Relaxed structures: Ba2TiRuO6

Biaxial strain was applied to Ba2TiRuO6 in the (001) plane. Positive strain is tensile. The atoms and the rest of the lattice relaxed, so that the only stress is the imposed one.

Ba2TiRuO6 (P4/mmm), -2% biaxial strain in the (001) plane, spin-polarized, relaxed in PBEsol (Quantum ESPRESSO):
{"group": "P4/mmm", "cell": {"a": 3.884, "c": 8.105}, "sites": [["Ba", "2g", 0, 0, 0.249], ["O", "2e", 0, 0.5, 0.5], ["O", "2f", 0, 0.5, 0], ["O", "2h", 0.5, 0.5, 0.2468], ["Ru", "1d", 0.5, 0.5, 0.5], ["Ti", "1c", 0.5, 0.5, 0]]}

Ba2TiRuO6 (P4/mmm), -3% biaxial strain in the (001) plane, spin-polarized, relaxed in PBEsol (Quantum ESPRESSO):
{"group": "P4/mmm", "cell": {"a": 3.844, "c": 8.165}, "sites": [["Ba", "2g", 0, 0, 0.2493], ["O", "2e", 0, 0.5, 0.5], ["O", "2f", 0, 0.5, 0], ["O", "2h", 0.5, 0.5, 0.247], ["Ru", "1d", 0.5, 0.5, 0.5], ["Ti", "1c", 0.5, 0.5, 0]]}

Ba2TiRuO6 (P4/mmm), -3% biaxial strain in the (001) plane, other dimensions held, spin-polarized, relaxed in PBEsol (Quantum ESPRESSO):
{"group": "P4/mmm", "cell": {"a": 3.844, "c": 7.99}, "sites": [["Ba", "2g", 0, 0, 0.249], ["O", "2e", 0, 0.5, 0.5], ["O", "2f", 0, 0.5, 0], ["O", "2h", 0.5, 0.5, 0.2468], ["Ru", "1d", 0.5, 0.5, 0.5], ["Ti", "1c", 0.5, 0.5, 0]]}
